Computed properties of KAlHf2O6 (Amm2)

KAlHf2O6 was modelled from KLaHf2O6 (Cm; itself made from BaTiO3 by substitution) by replacing La by Fe, then replacing Fe by Al.

We optimised the atoms and lattice with plane-wave PBE in VASP, keeping the symmetry. For comparison we relaxed it with the machine-learned potential SevenNet-0.

Computing times, on virtual CPUs of a shared server
Method | k-points | One run
PBE (VASP) | 6×6×3 | 87 s on 1 CPU
SevenNet-0 | n/a | under 1 s on 1 CPU
One run is the wall time to compute the 10-atom cell from scratch, at fixed geometry with those k-points, plus any analysis of its bands, orbitals and charges, which differs between methods.

A machine-learned potential finds that this structure, once disturbed, distorts and gains at least 170 meV per atom.

{"space_group": "Amm2 (No. 38)", "abc_angstrom": [7.951, 5.652, 6.356], "angles": [90, 90, 90], "sites": [["O", "8f", 0.1959, 0.2802, 0.3072], ["O", "2a", 0, 0, 0.5471], ["O", "2b", 0.5, 0, 0.5146], ["K", "2b", 0.5, 0, 0.9647], ["Al", "2a", 0, 0, 0.8228], ["Hf", "4c", 0.2426, 0, 0.4898]]}

K has 7 O at 2.84 to 2.90 Å; Hf has 6 O at 1.96 to 2.40 Å; Al has 5 O at 1.75 to 2.00 Å.

At 0 K, SevenNet-0 finds it unstable, with imaginary vibration at the zone centre (down to 51i cm⁻¹).

Property | Method and value
Band gap (eV) | PBE gives 2.71
Formation energy (eV/atom) | PBE gives −2.851
Volume per atom (Å³) | PBE gives 14.28, SevenNet-0 gives 14.11
Harmonic-mean electron mass (m_e) | PBE gives 0.497
Harmonic-mean hole mass (m_e) | PBE gives 1.98

In PBE the gap is indirect; the valence edge is mainly O p.